Computed properties of Ga3Bi2SbSe6Te3 (P31m)

This crystal was derived from InSbSe2Te (Cm; itself made from In2Se3 by substitution) by replacing In by Ga, then replacing 66.7% of the Sb by Bi in an ordered pattern.

How was it computed?
Structure relaxed by r2SCAN+D3(BJ) in the program VASP. Also run on that structure: LDA (GPAW). Relaxed separately: rev-vdW-DF2 (Quantum ESPRESSO).

Computing times, on virtual CPUs of a shared Intel Xeon server
Method | k-points | One run
r2SCAN+D3(BJ) (VASP) | 6×6×4 | not given
r2SCAN+D3(BJ) (GPAW) | 6×6×4 | 5.1 min on 8 CPUs
rev-vdW-DF2 (Quantum ESPRESSO) | 6×6×4 | not given
LDA (GPAW) | 6×6×4 | 5.9 min on 2 CPUs
r2SCAN-L (VASP) | 6×6×4 | not given
HSE06+D3(BJ) (VASP) | 6×6×4 | not given
One run is the wall time to compute the 15-atom cell from scratch, at fixed geometry with those k-points, plus any analysis of its bands, orbitals and charges, which differs between methods. HSE06+D3(BJ) (VASP) takes its exact exchange from every second k-point along each axis.

A machine-learned potential finds that this structure, once disturbed, distorts and gains at least 23 meV per atom. The density of states is a broadened average over interpolated bands, and can be 20% or more from the value at the Fermi level itself.

Where are the atoms?
{"space_group": "P31m (No. 157)", "abc_angstrom": [6.847, 6.847, 9.841], "angles": [90, 90, 120], "sites": [["Se", "3c", 0, 0.3403, 0.031], ["Se", "2b", 0.3333, 0.6667, 0.3205], ["Se", "1a", 0, 0, 0.309], ["Ga", "3c", 0, 0.6577, 0.1958], ["Bi", "2b", 0.3333, 0.6667, 0.8293], ["Sb", "1a", 0, 0, 0.8117], ["Te", "3c", 0, 0.6721, 0.6331]]}

What does the calculation predict?
Property | r2SCAN+D3(BJ) | rev-vdW-DF2 | LDA
Formation energy (eV/atom) | −0.345 | −0.283 | n/a
Volume per atom (Å³) | 26.64 | 26.88 | n/a
Density of states within 0.4 eV of E_F (states/eV per atom) | 0.09 | 0.16 | 0.14

It has no band gap in r2SCAN+D3(BJ). It has none in HSE06+D3(BJ) either.